Relaxed structures: Tl2FeFCl3

In Tl2FeFCl3, every Fe atom was replaced by Mg, Cr or Mn. Each began in the structure of Tl2FeFCl3, and the atoms and the lattice relaxed within its symmetry.

Tl2FeFCl3 (Immm), spin-polarized, not the ground state, relaxed in PBEsol (our DFT code):
{"group": "Immm", "cell": {"a": 3.984, "b": 4.998, "c": 16.266}, "sites": [["Cl", "2d", 0, 0.5, 0], ["Cl", "4i", 0, 0, 0.1514], ["F", "2b", 0, 0.5, 0.5], ["Fe", "2a", 0, 0, 0], ["Tl", "4i", 0, 0, 0.3508]]}

Tl2FeFCl3 (Immm), spin-polarized, not the ground state, relaxed in r2SCAN (our DFT code):
{"group": "Immm", "cell": {"a": 3.985, "b": 5.132, "c": 16.599}, "sites": [["Cl", "2d", 0, 0.5, 0], ["Cl", "4i", 0, 0, 0.1511], ["F", "2b", 0, 0.5, 0.5], ["Fe", "2a", 0, 0, 0], ["Tl", "4i", 0, 0, 0.3501]]}

Tl2FeFCl3 (Immm), spin-polarized, not the ground state, relaxed in vdW-DF2 (SIESTA):
{"group": "Immm", "cell": {"a": 4.094, "b": 5.239, "c": 16.942}, "sites": [["Cl", "2d", 0, 0.5, 0], ["Cl", "4i", 0, 0, 0.153], ["F", "2b", 0, 0.5, 0.5], ["Fe", "2a", 0, 0, 0], ["Tl", "4i", 0, 0, 0.3491]]}

Tl2MgFCl3 (Immm), relaxed in PBEsol (our DFT code):
{"group": "Immm", "cell": {"a": 3.892, "b": 5.098, "c": 16.535}, "sites": [["Cl", "2d", 0, 0.5, 0], ["Cl", "4i", 0, 0, 0.154], ["F", "2b", 0, 0.5, 0.5], ["Mg", "2a", 0, 0, 0], ["Tl", "4i", 0, 0, 0.3494]]}

Tl2MgFCl3 (Immm), relaxed in r2SCAN (our DFT code):
{"group": "Immm", "cell": {"a": 3.902, "b": 5.168, "c": 16.779}, "sites": [["Cl", "2d", 0, 0.5, 0], ["Cl", "4i", 0, 0, 0.1519], ["F", "2b", 0, 0.5, 0.5], ["Mg", "2a", 0, 0, 0], ["Tl", "4i", 0, 0, 0.3492]]}

Tl2MgFCl3 (Immm), relaxed in vdW-DF2 (SIESTA):
{"group": "Immm", "cell": {"a": 3.996, "b": 5.294, "c": 17.155}, "sites": [["Cl", "2d", 0, 0.5, 0], ["Cl", "4i", 0, 0, 0.1532], ["F", "2b", 0, 0.5, 0.5], ["Mg", "2a", 0, 0, 0], ["Tl", "4i", 0, 0, 0.3477]]}

Tl2CrFCl3 (Immm), spin-polarized, relaxed in vdW-DF2 (SIESTA):
{"group": "Immm", "cell": {"a": 4.104, "b": 5.279, "c": 17.007}, "sites": [["Cl", "2d", 0, 0.5, 0], ["Cl", "4i", 0, 0, 0.1536], ["Cr", "2a", 0, 0, 0], ["F", "2b", 0, 0.5, 0.5], ["Tl", "4i", 0, 0, 0.3493]]}

Tl2MnFCl3 (Immm), spin-polarized, not the ground state, relaxed in PBEsol (our DFT code):
{"group": "Immm", "cell": {"a": 4.074, "b": 5.053, "c": 16.326}, "sites": [["Cl", "2d", 0, 0.5, 0], ["Cl", "4i", 0, 0, 0.1554], ["F", "2b", 0, 0.5, 0.5], ["Mn", "2a", 0, 0, 0], ["Tl", "4i", 0, 0, 0.3513]]}

Tl2MnFCl3 (Immm), spin-polarized, not the ground state, relaxed in r2SCAN (our DFT code):
{"group": "Immm", "cell": {"a": 4.098, "b": 5.142, "c": 16.622}, "sites": [["Cl", "2d", 0, 0.5, 0], ["Cl", "4i", 0, 0, 0.155], ["F", "2b", 0, 0.5, 0.5], ["Mn", "2a", 0, 0, 0], ["Tl", "4i", 0, 0, 0.351]]}

Tl2MnFCl3 (Immm), spin-polarized, not the ground state, relaxed in vdW-DF2 (SIESTA):
{"group": "Immm", "cell": {"a": 4.184, "b": 5.244, "c": 16.987}, "sites": [["Cl", "2d", 0, 0.5, 0], ["Cl", "4i", 0, 0, 0.156], ["F", "2b", 0, 0.5, 0.5], ["Mn", "2a", 0, 0, 0], ["Tl", "4i", 0, 0, 0.3498]]}
